Relaxed structures: Fe3B2

Hydrostatic pressure was applied to Fe3B2. The atoms and the lattice relaxed at each pressure.

Fe3B2 (P4/mbm), at 1.5 GPa, spin-polarized, relaxed in PBEsol (VASP) (doubtful):
{"group": "P4/mbm", "cell": {"a": 5.426, "c": 2.828}, "sites": [["B", "4g", 0.1207, 0.3793, 0], ["Fe", "2a", 0, 0, 0], ["Fe", "4h", 0.17, 0.67, 0.5]]}

Fe3B2 (P4/mbm), at 3 GPa, spin-polarized, relaxed in PBEsol (VASP) (doubtful):
{"group": "P4/mbm", "cell": {"a": 5.417, "c": 2.821}, "sites": [["B", "4g", 0.1208, 0.3792, 0], ["Fe", "2a", 0, 0, 0], ["Fe", "4h", 0.17, 0.67, 0.5]]}
